Relaxed structures: Al4PSb2As

Hydrostatic pressure was applied to Al4PSb2As. The atoms and the lattice relaxed at each pressure.

Al4PSb2As (Pmm2), relaxed in LDA (GPAW):
{"group": "Pmm2", "cell": {"a": 4.111, "b": 8.227, "c": 5.816}, "sites": [["Al", "1c", 0.5, 0, 0.5151], ["Al", "1d", 0.5, 0.5, 0.5307], ["Al", "2g", 0, 0.2569, 0.9769], ["As", "1a", 0, 0, 0.7507], ["P", "1b", 0, 0.5, 0.7495], ["Sb", "2h", 0.5, 0.2538, 0.2501]]}

Al4PSb2As (Pmm2), relaxed in PBE (CP2K):
{"group": "Pmm2", "cell": {"a": 4.192, "b": 8.391, "c": 5.931}, "sites": [["Al", "1c", 0.5, 0, 0.5149], ["Al", "1d", 0.5, 0.5, 0.5307], ["Al", "2g", 0, 0.2575, 0.977], ["As", "1a", 0, 0, 0.7506], ["P", "1b", 0, 0.5, 0.7497], ["Sb", "2h", 0.5, 0.2538, 0.2501]]}

Al4PSb2As (Pmm2), at 2 GPa, relaxed in PBEsol (VASP):
{"group": "Pmm2", "cell": {"a": 4.108, "b": 8.223, "c": 5.812}, "sites": [["Al", "1c", 0.5, 0, 0.5161], ["Al", "1d", 0.5, 0.5, 0.5326], ["Al", "2g", 0, 0.2571, 0.9754], ["As", "1a", 0, 0, 0.7511], ["P", "1b", 0, 0.5, 0.7492], ["Sb", "2h", 0.5, 0.2541, 0.2501]]}

Al4PSb2As (Pmm2), at 2 GPa, relaxed in LDA (GPAW):
{"group": "Pmm2", "cell": {"a": 4.073, "b": 8.153, "c": 5.762}, "sites": [["Al", "1c", 0.5, 0, 0.5153], ["Al", "1d", 0.5, 0.5, 0.5313], ["Al", "2g", 0, 0.2568, 0.9765], ["As", "1a", 0, 0, 0.751], ["P", "1b", 0, 0.5, 0.7493], ["Sb", "2h", 0.5, 0.2539, 0.2501]]}

Al4PSb2As (Pmm2), at 4 GPa, relaxed in PBEsol (VASP):
{"group": "Pmm2", "cell": {"a": 4.073, "b": 8.154, "c": 5.76}, "sites": [["Al", "1c", 0.5, 0, 0.5163], ["Al", "1d", 0.5, 0.5, 0.5332], ["Al", "2g", 0, 0.2571, 0.975], ["As", "1a", 0, 0, 0.7513], ["P", "1b", 0, 0.5, 0.7489], ["Sb", "2h", 0.5, 0.2541, 0.2501]]}

Al4PSb2As (Pmm2), at 4 GPa, relaxed in LDA (GPAW):
{"group": "Pmm2", "cell": {"a": 4.04, "b": 8.086, "c": 5.713}, "sites": [["Al", "1c", 0.5, 0, 0.5156], ["Al", "1d", 0.5, 0.5, 0.5318], ["Al", "2g", 0, 0.2567, 0.9761], ["As", "1a", 0, 0, 0.7511], ["P", "1b", 0, 0.5, 0.7491], ["Sb", "2h", 0.5, 0.254, 0.2501]]}

Al4PSb2As (Pmm2), at 8 GPa, relaxed in PBEsol (VASP):
{"group": "Pmm2", "cell": {"a": 4.014, "b": 8.035, "c": 5.669}, "sites": [["Al", "1c", 0.5, 0, 0.5169], ["Al", "1d", 0.5, 0.5, 0.5343], ["Al", "2g", 0, 0.257, 0.9741], ["As", "1a", 0, 0, 0.7516], ["P", "1b", 0, 0.5, 0.7486], ["Sb", "2h", 0.5, 0.2543, 0.2502]]}

Al4PSb2As (Pmm2), at 8 GPa, relaxed in LDA (GPAW):
{"group": "Pmm2", "cell": {"a": 3.983, "b": 7.973, "c": 5.627}, "sites": [["Al", "1c", 0.5, 0, 0.516], ["Al", "1d", 0.5, 0.5, 0.5328], ["Al", "2g", 0, 0.2567, 0.9753], ["As", "1a", 0, 0, 0.7515], ["P", "1b", 0, 0.5, 0.7487], ["Sb", "2h", 0.5, 0.2541, 0.2501]]}

Al4PSb2As (Pmm2), at 8 GPa, relaxed in r2SCAN (VASP):
{"group": "Pmm2", "cell": {"a": 4.02, "b": 8.047, "c": 5.692}, "sites": [["Al", "1c", 0.5, 0, 0.5172], ["Al", "1d", 0.5, 0.5, 0.5334], ["Al", "2g", 0, 0.2567, 0.9744], ["As", "1a", 0, 0, 0.7513], ["P", "1b", 0, 0.5, 0.7489], ["Sb", "2h", 0.5, 0.2539, 0.2501]]}

Al4PSb2As (Pmm2), at 8 GPa, relaxed in PBE (CP2K):
{"group": "Pmm2", "cell": {"a": 4.045, "b": 8.099, "c": 5.717}, "sites": [["Al", "1c", 0.5, 0, 0.516], ["Al", "1d", 0.5, 0.5, 0.5331], ["Al", "2g", 0, 0.2573, 0.9752], ["As", "1a", 0, 0, 0.7515], ["P", "1b", 0, 0.5, 0.7487], ["Sb", "2h", 0.5, 0.2541, 0.2501]]}
